LiMgHgSb (F-43m)

This crystal was derived from LiMgHgBi (F-43m) by replacing Bi by Sb.

How was it computed?
We optimised the atoms and lattice with plane-wave HSE06 in VASP, keeping the symmetry. For comparison we relaxed it with r2SCAN (VASP), the machine-learned potential PET-OMat-S and SCAN+rVV10 (VASP).

Computing times, on virtual CPUs of a shared Intel Xeon server
Method | k-points | One run
HSE06 (VASP) | 5×5×5 | not given
r2SCAN (VASP) | 8×8×8 | not given
r2SCAN+D3(BJ) (GPAW) | 8×8×8 | 2 min on 2 CPUs
SCAN+rVV10 (VASP) | 8×8×8 | not given
PET-OMat-S | n/a | under 1 s on 1 CPU
One run is the wall time to compute the 4-atom cell from scratch, at fixed geometry with those k-points, plus any analysis of its bands, orbitals and charges, which differs between methods. Semilocal runs correct the energies, forces and stresses of HSE06 (VASP) for a coarse k-mesh, and a single run's time leaves them out.

Spin-orbit coupling is left out of the properties listed below, though the crystal holds Hg and Sb. SCAN+rVV10 is the meta-GGA SCAN with nonlocal correlation for dispersion forces. SCAN+rVV10 typically makes a semiconductor's gap 0.8 eV too narrow.

Where are the atoms?
The crystal is cubic (F-43m). Its primitive cell in extended XYZ format, in Å:
4
Lattice="0 3.5237 3.5237 3.5237 0 3.5237 3.5237 3.5237 0" pbc="T T T"
Li 0 0 0
Mg 3.524 3.524 3.524
Hg 5.286 5.286 5.286
Sb 1.762 1.762 1.762

What is known of its stability?
At 0 K, PBEsol in the program VASP finds no imaginary vibration at the zone centre.

What does the calculation predict?
Property | Method and value
Band gap (eV) | HSE06 gives 0.39, r2SCAN gives 0.44, SCAN+rVV10 gives 0.24
Formation energy (eV/atom) | HSE06 gives −0.403, r2SCAN gives −0.400, PET-OMat-S gives −0.380, SCAN+rVV10 gives −0.426
Volume per atom (Å³) | HSE06 gives 21.88, r2SCAN gives 21.84, PET-OMat-S gives 22.16, SCAN+rVV10 gives 20.91
Bulk modulus (GPa) | PET-OMat-S gives 42
Harmonic-mean electron mass (m_e) | r2SCAN gives 0.159
Harmonic-mean hole mass (m_e) | r2SCAN gives 0.11
Shear modulus (GPa) | PET-OMat-S gives 15
Debye temperature from elasticity (K) | PET-OMat-S gives 181
Highest TO phonon at Γ (cm⁻¹) | PET-OMat-S gives 202

PBEsol in the program VASP disagrees on the Debye temperature from elasticity, giving 231 K.